Relaxed structures: Sr4PbSe5

In Sr4PbSe5, a fraction x of the Se atoms was replaced by Te. Every composition used one cell of 10 atoms with 5 of these sites, and the atoms and the lattice relaxed.

Sr4PbTeSe4 (I4/m), relaxed in PBEsol (our DFT code):
{"group": "I4/m", "cell": {"a": 9.912, "c": 6.255}, "sites": [["Pb", "2a", 0, 0, 0], ["Se", "8h", 0.103, 0.6992, 0], ["Sr", "8h", 0.1066, 0.6908, 0.5], ["Te", "2b", 0, 0, 0.5]]}

Sr4PbTe3Se2 (Cm), relaxed in PBEsol (our DFT code):
{"group": "Cm", "cell": {"a": 14.345, "b": 6.426, "c": 10.155, "beta": 134.89}, "sites": [["Pb", "2a", 0.4885, 0.5, 0.9831], ["Se", "2a", 0.1994, 0.5, 0.8018], ["Se", "2a", 0.4005, 0.5, 0.5974], ["Sr", "2a", 0.1172, 0.5, 0.4243], ["Sr", "2a", 0.1892, 0, 0.7929], ["Sr", "2a", 0.2989, 0.5, 0.197], ["Sr", "2a", 0.4102, 0, 0.6081], ["Te", "2a", 0.1019, 0, 0.3952], ["Te", "2a", 0.2978, 0, 0.1986], ["Te", "2a", 0.4964, 0, 0.0016]]}

Sr4PbTe3Se2 (Cm), relaxed in rev-vdW-DF2 (CP2K):
{"group": "Cm", "cell": {"a": 14.545, "b": 6.515, "c": 10.294, "beta": 134.94}, "sites": [["Pb", "2a", 0.0051, 0, 0.0155], ["Se", "2a", 0.3055, 0, 0.406], ["Se", "2a", 0.3967, 0.5, 0.1996], ["Sr", "2a", 0.1026, 0.5, 0.8041], ["Sr", "2a", 0.1934, 0, 0.5762], ["Sr", "2a", 0.3021, 0.5, 0.3933], ["Sr", "2a", 0.3955, 0, 0.2061], ["Te", "2a", 0.1003, 0, 0.7997], ["Te", "2a", 0.2035, 0.5, 0.6009], ["Te", "2a", 0.4953, 0, 0.9986]]}

Sr4PbTe4Se (Cm), relaxed in PBEsol (our DFT code):
{"group": "Cm", "cell": {"a": 14.544, "b": 6.499, "c": 10.279, "beta": 134.96}, "sites": [["Pb", "2a", 0.4909, 0.5, 0.9929], ["Se", "2a", 0.1996, 0.5, 0.7996], ["Sr", "2a", 0.1045, 0.5, 0.416], ["Sr", "2a", 0.2007, 0, 0.8005], ["Sr", "2a", 0.2965, 0.5, 0.1838], ["Sr", "2a", 0.4102, 0, 0.6081], ["Te", "2a", 0.0012, 0.5, 0.0055], ["Te", "2a", 0.1024, 0, 0.3994], ["Te", "2a", 0.2938, 0, 0.1954], ["Te", "2a", 0.4002, 0.5, 0.5987]]}
